Relaxed structures: V3Al

A uniaxial stress strained V3Al along [110]. Positive strain is tensile. The atoms and the rest of the lattice relaxed, so that the only stress is the imposed one.

V3Al (Pm-3n), spin-polarized, relaxed in optB86b-vdW (VASP):
{"group": "Pm-3n", "cell": {"a": 4.774}, "sites": [["Al", "2a", 0, 0, 0], ["V", "6c", 0, 0.5, 0.25]]}

V3Al (Pm-3n), spin-polarized, relaxed in mBEEF (VASP) (doubtful):
{"group": "Pm-3n", "cell": {"a": 4.775}, "sites": [["Al", "2a", 0, 0, 0], ["V", "6c", 0, 0.5, 0.25]]}

V3Al (Pm-3n), -0.75% uniaxial strain along [110], spin-polarized, relaxed in PBEsol (our DFT code):
{"group": "Cccm", "cell": {"a": 6.61, "b": 6.67, "c": 4.875}, "sites": [["Al", "4e", 0.25, 0.25, 0], ["V", "4b", 0, 0.5, 0.25], ["V", "8l", 0.1337, 0.1316, 0.5]]}

V3Al (Pm-3n), -0.75% uniaxial strain along [110], spin-polarized, relaxed in r2SCAN (our DFT code):
{"group": "Cccm", "cell": {"a": 6.64, "b": 6.718, "c": 4.909}, "sites": [["Al", "4e", 0.25, 0.25, 0], ["V", "4b", 0, 0.5, 0.25], ["V", "8l", 0.1338, 0.1312, 0.5]]}

V3Al (Pm-3n), +0.75% uniaxial strain along [110], spin-polarized, relaxed in PBEsol (our DFT code):
{"group": "Cccm", "cell": {"a": 6.771, "b": 6.814, "c": 4.651}, "sites": [["Al", "4e", 0.25, 0.25, 0], ["V", "4b", 0, 0.5, 0.25], ["V", "8l", 0.1193, 0.1173, 0.5]]}

V3Al (Pm-3n), +0.75% uniaxial strain along [110], spin-polarized, relaxed in r2SCAN (our DFT code):
{"group": "Cccm", "cell": {"a": 6.82, "b": 6.866, "c": 4.67}, "sites": [["Al", "4e", 0.25, 0.25, 0], ["V", "4b", 0, 0.5, 0.25], ["V", "8l", 0.1194, 0.117, 0.5]]}

V3Al (Pm-3n), +0.75% uniaxial strain along [110], spin-polarized, relaxed in HSE06 (our DFT code) (doubtful):
{"group": "Cccm", "cell": {"a": 6.658, "b": 6.786, "c": 4.807}, "sites": [["Al", "4e", 0.25, 0.25, 0], ["V", "4b", 0, 0.5, 0.25], ["V", "8l", 0.1255, 0.1203, 0.5]]}

V3Al (Pm-3n), +1.5% uniaxial strain along [110], spin-polarized, relaxed in PBEsol (our DFT code):
{"group": "Cccm", "cell": {"a": 6.785, "b": 6.821, "c": 4.646}, "sites": [["Al", "4e", 0.25, 0.25, 0], ["V", "4b", 0, 0.5, 0.25], ["V", "8l", 0.1189, 0.1172, 0.5]]}

V3Al (Pm-3n), +1.5% uniaxial strain along [110], spin-polarized, relaxed in optB86b-vdW (VASP):
{"group": "Cccm", "cell": {"a": 6.803, "b": 6.853, "c": 4.676}, "sites": [["Al", "4e", 0.25, 0.25, 0], ["V", "4b", 0, 0.5, 0.25], ["V", "8l", 0.1202, 0.1174, 0.5]]}

V3Al (Pm-3n), +1.5% uniaxial strain along [110], spin-polarized, relaxed in r2SCAN (our DFT code):
{"group": "Cccm", "cell": {"a": 6.834, "b": 6.87, "c": 4.665}, "sites": [["Al", "4e", 0.25, 0.25, 0], ["V", "4b", 0, 0.5, 0.25], ["V", "8l", 0.1189, 0.1171, 0.5]]}

V3Al (Pm-3n), +1.5% uniaxial strain along [110], other dimensions held, spin-polarized, relaxed in PBEsol (our DFT code):
{"group": "Cccm", "cell": {"a": 6.72, "b": 6.821, "c": 4.752}, "sites": [["Al", "4e", 0.25, 0.25, 0], ["V", "4b", 0, 0.5, 0.25], ["V", "8l", 0.1268, 0.1181, 0.5]]}

V3Al (Pm-3n), +1.5% uniaxial strain along [110], other dimensions held, spin-polarized, relaxed in r2SCAN (our DFT code) (doubtful):
{"group": "Cccm", "cell": {"a": 6.769, "b": 6.87, "c": 4.786}, "sites": [["Al", "4e", 0.25, 0.25, 0], ["V", "4b", 0, 0.5, 0.25], ["V", "8l", 0.1264, 0.1225, 0.5]]}
